Relaxed structures: KBe2BO3F2

In KBe2BO3F2 at 5 GPa, every K atom was replaced by Na, Rb or Cs. Each began in the structure of KBe2BO3F2, and the atoms and the lattice relaxed at 5 GPa within its symmetry.

KBe2BO3F2 (R32), at 5 GPa, relaxed in r2SCAN (VASP):
{"group": "R32", "cell": {"a": 4.427, "c": 15.578}, "sites": [["B", "3b", 0, 0, 0.5], ["Be", "6c", 0, 0, 0.2036], ["F", "6c", 0, 0, 0.2996], ["K", "3a", 0, 0, 0], ["O", "9e", 0, 0.6903, 0.5]]}

KBe2BO3F2 (R32), at 5 GPa, relaxed in LAK (VASP):
{"group": "R32", "cell": {"a": 4.435, "c": 15.452}, "sites": [["B", "3b", 0, 0, 0.5], ["Be", "6c", 0, 0, 0.204], ["F", "6c", 0, 0, 0.3012], ["K", "3a", 0, 0, 0], ["O", "9e", 0, 0.6903, 0.5]]}

NaBe2BO3F2 (R32), at 5 GPa, relaxed in r2SCAN (VASP):
{"group": "R32", "cell": {"a": 4.385, "c": 13.923}, "sites": [["B", "3b", 0, 0, 0.5], ["Be", "6c", 0, 0, 0.2095], ["F", "6c", 0, 0, 0.3171], ["Na", "3a", 0, 0, 0], ["O", "9e", 0, 0.6872, 0.5]]}

NaBe2BO3F2 (R32), at 5 GPa, relaxed in PBEsol (VASP):
{"group": "R32", "cell": {"a": 4.392, "c": 13.989}, "sites": [["B", "3b", 0, 0, 0.5], ["Be", "6c", 0, 0, 0.2093], ["F", "6c", 0, 0, 0.3169], ["Na", "3a", 0, 0, 0], ["O", "9e", 0, 0.6869, 0.5]]}

RbBe2BO3F2 (R32), at 5 GPa, relaxed in r2SCAN (VASP):
{"group": "R32", "cell": {"a": 4.435, "c": 17.283}, "sites": [["B", "3b", 0, 0, 0.5], ["Be", "6c", 0, 0, 0.1988], ["F", "6c", 0, 0, 0.2857], ["O", "9e", 0, 0.6911, 0.5], ["Rb", "3a", 0, 0, 0]]}

RbBe2BO3F2 (R32), at 5 GPa, relaxed in PBEsol (VASP):
{"group": "R32", "cell": {"a": 4.433, "c": 17.319}, "sites": [["B", "3b", 0, 0, 0.5], ["Be", "6c", 0, 0, 0.1988], ["F", "6c", 0, 0, 0.2859], ["O", "9e", 0, 0.6904, 0.5], ["Rb", "3a", 0, 0, 0]]}

CsBe2BO3F2 (R32), at 5 GPa, relaxed in r2SCAN (VASP):
{"group": "R32", "cell": {"a": 4.442, "c": 19.379}, "sites": [["B", "3b", 0, 0, 0.5], ["Be", "6c", 0, 0, 0.1943], ["Cs", "3a", 0, 0, 0], ["F", "6c", 0, 0, 0.2722], ["O", "9e", 0, 0.6916, 0.5]]}

CsBe2BO3F2 (R32), at 5 GPa, relaxed in PBEsol (VASP):
{"group": "R32", "cell": {"a": 4.444, "c": 19.113}, "sites": [["B", "3b", 0, 0, 0.5], ["Be", "6c", 0, 0, 0.1948], ["Cs", "3a", 0, 0, 0], ["F", "6c", 0, 0, 0.2741], ["O", "9e", 0, 0.6911, 0.5]]}

CsBe2BO3F2 (R32), at 5 GPa, relaxed in LAK (VASP):
{"group": "R32", "cell": {"a": 4.449, "c": 19.436}, "sites": [["B", "3b", 0, 0, 0.5], ["Be", "6c", 0, 0, 0.1942], ["Cs", "3a", 0, 0, 0], ["F", "6c", 0, 0, 0.2721], ["O", "9e", 0, 0.6916, 0.5]]}
